Crystal record: SnGePbSiO8 (Imm2)

This crystal was built from SnGeSi2O8 (Imm2; itself made from SiO2 by substitution) by replacing 50% of the Si by Hf in an ordered pattern, then replacing Hf by Pb.

The DFT code relaxed the cell in PBEsol, with the DFT code's soft PAW datasets, plane waves to 420 eV, Gaussian smearing of 0.02 eV. That geometry also served for the hybrid HSE06. A copy was also relaxed with the machine-learned potential SevenNet-l3i5.

Computing times, on virtual CPUs of a shared Intel Xeon (Granite Rapids) server
Method | k-points | One run
PBEsol | 5×5×5 | 52 s on 1 CPU
r2SCAN | 5×5×5 | 32 s on 1 CPU
HSE06 | 3×3×3 | 85 s on 1 CPU
SevenNet-l3i5 | n/a | under 1 s on 1 CPU
One run is the wall time to compute the 12-atom cell from scratch, at fixed geometry with those k-points, plus any analysis of its bands, orbitals and charges, which differs between methods.

Spin-orbit coupling is left out of the properties listed below, though the crystal holds Pb.

The crystal is orthorhombic (Imm2). Its primitive cell in extended XYZ format, in Å:
12
Lattice="-3.2917 -3.2214 3.0496 3.2917 3.2214 3.0496 -3.2917 3.2214 -3.0496" pbc="T T T"
O -2.117 0 0.082
O 0 1.389 1.467
O -4.466 0 0.082
O -3.292 1.833 -1.583
O -2.145 0 2.965
O 0 1.418 4.632
O -1.147 3.221 -0.084
O -3.292 1.803 1.582
Si -3.292 0 1.53
Pb 0 0 3.056
Ge 0 3.221 1.525
Sn 0 0 6.094

Si has 6 O at 1.80 to 1.86 Å; Sn has 6 O at 2.02 to 2.12 Å; Ge has 6 O at 1.83 to 1.99 Å.

Band gap (eV): PBEsol gives 0.48, HSE06 gives 2.21
Formation energy (eV/atom): PBEsol gives −1.658, SevenNet-l3i5 gives −1.536
Volume per atom (Å³): PBEsol gives 10.78, SevenNet-l3i5 gives 11.08
Bulk modulus (GPa): PBEsol gives 206, SevenNet-l3i5 gives 178
Harmonic-mean electron mass (m_e): PBEsol gives 0.166
Harmonic-mean hole mass (m_e): PBEsol gives 1.44

In PBEsol the gap is direct; the valence edge is mainly O p.

At 0 K, PBEsol finds no imaginary vibration at the zone centre.